Relaxed structures: CrTe

The amount of Br in CrTe was varied, by putting it in place of one Te atom in cells of 36, 24 and 12 atoms. In each cell the atoms and the lattice relaxed.

CrTe (P63/mmc), spin-polarized, relaxed in r2SCAN (our DFT code):
{"group": "P6_3/mmc", "cell": {"a": 4.127, "c": 6.439}, "sites": [["Cr", "2a", 0, 0, 0], ["Te", "2d", "1/3", "2/3", 0.75]]}

CrTe (P63/mmc), spin-polarized, relaxed in AM05 (VASP):
{"group": "P6_3/mmc", "cell": {"a": 4.038, "c": 5.918}, "sites": [["Cr", "2a", 0, 0, 0], ["Te", "2d", "1/3", "2/3", 0.75]]}

CrTe (P63/mmc), spin-polarized, relaxed in SCAN (VASP):
{"group": "P6_3/mmc", "cell": {"a": 4.124, "c": 6.306}, "sites": [["Cr", "2a", 0, 0, 0], ["Te", "2d", "1/3", "2/3", 0.75]]}

CrTe (P63/mmc), spin-polarized, relaxed in BLYP (SIESTA):
{"group": "P6_3/mmc", "cell": {"a": 4.231, "c": 6.625}, "sites": [["Cr", "2a", 0, 0, 0], ["Te", "2d", "1/3", "2/3", 0.75]]}

Br substituting for Te in CrTe (P63/mmc), 5.56% Br, spin-polarized, relaxed in r2SCAN (our DFT code):
{"group": "R3m", "cell": {"a": 12.379, "c": 19.373}, "sites": [["Br", "3a", 0, 0, 0.8632], ["Cr", "9b", 0.2192, 0.4385, 0.6133], ["Cr", "9b", 0.2197, 0.4394, 0.4438], ["Cr", "9b", 0.2214, 0.1107, 0.611], ["Cr", "9b", 0.222, 0.4439, 0.9436], ["Cr", "9b", 0.222, 0.444, 0.7779], ["Cr", "9b", 0.2221, 0.4443, 0.1103], ["Te", "3a", 0, 0, 0.1937], ["Te", "3a", 0, 0, 0.5267], ["Te", "9b", 0.1095, 0.219, 0.6967], ["Te", "9b", 0.1105, 0.2209, 0.3595], ["Te", "9b", 0.1109, 0.2218, 0.0272], ["Te", "18c", 0.0014, 0.3337, 0.5278]]}

Br substituting for Te in CrTe (P63/mmc), 5.56% Br, spin-polarized, relaxed in PBEsol (our DFT code):
{"group": "R3m", "cell": {"a": 12.119, "c": 17.942}, "sites": [["Br", "3a", 0, 0, 0.8626], ["Cr", "9b", 0.2197, 0.4394, 0.6127], ["Cr", "9b", 0.22, 0.44, 0.4436], ["Cr", "9b", 0.2213, 0.1107, 0.6107], ["Cr", "9b", 0.2217, 0.1108, 0.2773], ["Cr", "9b", 0.222, 0.444, 0.7783], ["Cr", "9b", 0.2221, 0.111, 0.4438], ["Te", "3a", 0, 0, 0.1944], ["Te", "3a", 0, 0, 0.5266], ["Te", "9b", 0.11, 0.2201, 0.6957], ["Te", "9b", 0.1107, 0.2215, 0.3601], ["Te", "9b", 0.111, 0.2221, 0.0276], ["Te", "18c", 0.0002, 0.3339, 0.1945]]}

Br substituting for Te in CrTe (P63/mmc), 8.33% Br, spin-polarized, relaxed in r2SCAN (our DFT code):
{"group": "P-62m", "cell": {"a": 7.142, "c": 12.943}, "sites": [["Br", "1a", 0, 0, 0], ["Cr", "6i", 0, 0.3343, 0.3755], ["Cr", "6i", 0, 0.3401, 0.1274], ["Te", "1b", 0, 0, 0.5], ["Te", "2c", "1/3", "2/3", 0], ["Te", "2d", "1/3", "2/3", 0.5], ["Te", "6i", 0, 0.6705, 0.2508]]}

Br substituting for Te in CrTe (P63/mmc), 8.33% Br, spin-polarized, relaxed in PBEsol (our DFT code):
{"group": "P-62m", "cell": {"a": 6.994, "c": 12.036}, "sites": [["Br", "1b", 0, 0, 0.5], ["Cr", "6i", 0, 0.6617, 0.3726], ["Cr", "6i", 0, 0.6647, 0.1237], ["Te", "1a", 0, 0, 0], ["Te", "2c", "1/3", "2/3", 0], ["Te", "2d", "1/3", "2/3", 0.5], ["Te", "6i", 0, 0.331, 0.2486]]}

Br substituting for Te in CrTe (P63/mmc), 16.7% Br, spin-polarized, relaxed in r2SCAN (our DFT code):
{"group": "R32", "cell": {"a": 7.136, "c": 19.504}, "sites": [["Br", "3b", 0, 0, 0.5], ["Cr", "18f", 0.0021, 0.3406, 0.5846], ["Te", "6c", 0, 0, 0.1671], ["Te", "9d", 0, 0.6629, 0]]}

Br substituting for Te in CrTe (P63/mmc), 16.7% Br, spin-polarized, relaxed in PBEsol (our DFT code):
{"group": "R32", "cell": {"a": 6.999, "c": 18.157}, "sites": [["Br", "3b", 0, 0, 0.5], ["Cr", "18f", 0.0025, 0.3303, 0.9175], ["Te", "6c", 0, 0, 0.1677], ["Te", "9d", 0, 0.6642, 0]]}

Br substituting for Te in CrTe (P63/mmc), 16.7% Br, spin-polarized, relaxed in AM05 (VASP):
{"group": "R32", "cell": {"a": 7.012, "c": 18.215}, "sites": [["Br", "3b", 0, 0, 0.5], ["Cr", "18f", 0.0027, 0.3299, 0.9176], ["Te", "6c", 0, 0, 0.1679], ["Te", "9d", 0, 0.6642, 0]]}

Br substituting for Te in CrTe (P63/mmc), 16.7% Br, spin-polarized, relaxed in SCAN (VASP):
{"group": "R32", "cell": {"a": 7.121, "c": 19.172}, "sites": [["Br", "3b", 0, 0, 0.5], ["Cr", "18f", 0.004, 0.3419, 0.5847], ["Te", "6c", 0, 0, 0.1678], ["Te", "9d", 0, 0.663, 0]]}

Br substituting for Te in CrTe (P63/mmc), 16.7% Br, spin-polarized, relaxed in BLYP (SIESTA):
{"group": "R32", "cell": {"a": 7.328, "c": 20.068}, "sites": [["Br", "3b", 0, 0, 0.5], ["Cr", "18f", 0.0015, 0.3415, 0.5847], ["Te", "6c", 0, 0, 0.1669], ["Te", "9d", 0, 0.6634, 0]]}
